Relaxed structures: CoPt2Ni3

Biaxial strain was applied to CoPt2Ni3 in the (100) plane. Positive strain is tensile. Indices refer to the conventional cell of the ordered crystal (Cm). The atoms and the rest of the lattice relaxed, so that the only stress is the imposed one.

CoPt2Ni3 (Cm), +0.8% biaxial strain in the (100) plane, spin-polarized, relaxed in PBEsol (VASP):
{"group": "Cm", "cell": {"a": 10.963, "b": 2.656, "c": 5.183, "beta": 102.89}, "sites": [["Co", "2a", 0.3289, 0, 0.6659], ["Ni", "2a", 0.0026, 0, 0.9996], ["Ni", "2a", 0.167, 0.5, 0.8313], ["Ni", "2a", 0.1692, 0.5, 0.338], ["Pt", "2a", 0.0039, 0, 0.5113], ["Pt", "2a", 0.3284, 0, 0.1538]]}

CoPt2Ni3 (Cm), +1.6% biaxial strain in the (100) plane, spin-polarized, relaxed in PBEsol (VASP):
{"group": "Cm", "cell": {"a": 10.861, "b": 2.677, "c": 5.224, "beta": 103.11}, "sites": [["Co", "2a", 0.1713, 0.5, 0.3334], ["Ni", "2a", 0.3307, 0, 0.6615], ["Ni", "2a", 0.333, 0, 0.169], ["Ni", "2a", 0.4972, 0.5, 0.001], ["Pt", "2a", 0.1717, 0.5, 0.8466], ["Pt", "2a", 0.4962, 0.5, 0.4885]]}

CoPt2Ni3 (Cm), +2.4% biaxial strain in the (100) plane, spin-polarized, relaxed in PBEsol (VASP):
{"group": "Cm", "cell": {"a": 10.756, "b": 2.698, "c": 5.265, "beta": 103.34}, "sites": [["Co", "2a", 0.3285, 0, 0.6673], ["Ni", "2a", 0.0031, 0, 0.9984], ["Ni", "2a", 0.167, 0.5, 0.8307], ["Ni", "2a", 0.1694, 0.5, 0.339], ["Pt", "2a", 0.0037, 0, 0.5118], ["Pt", "2a", 0.3282, 0, 0.1528]]}

CoPt2Ni3 (Cm), +2.4% biaxial strain in the (100) plane, other dimensions held, spin-polarized, relaxed in PBEsol (VASP):
{"group": "Cm", "cell": {"a": 11.075, "b": 2.698, "c": 5.265, "beta": 102.97}, "sites": [["Co", "2a", 0.3295, 0, 0.6665], ["Ni", "2a", 0.0016, 0, 0.9986], ["Ni", "2a", 0.1672, 0.5, 0.8309], ["Ni", "2a", 0.1696, 0.5, 0.339], ["Pt", "2a", 0.004, 0, 0.5111], ["Pt", "2a", 0.3282, 0, 0.1539]]}
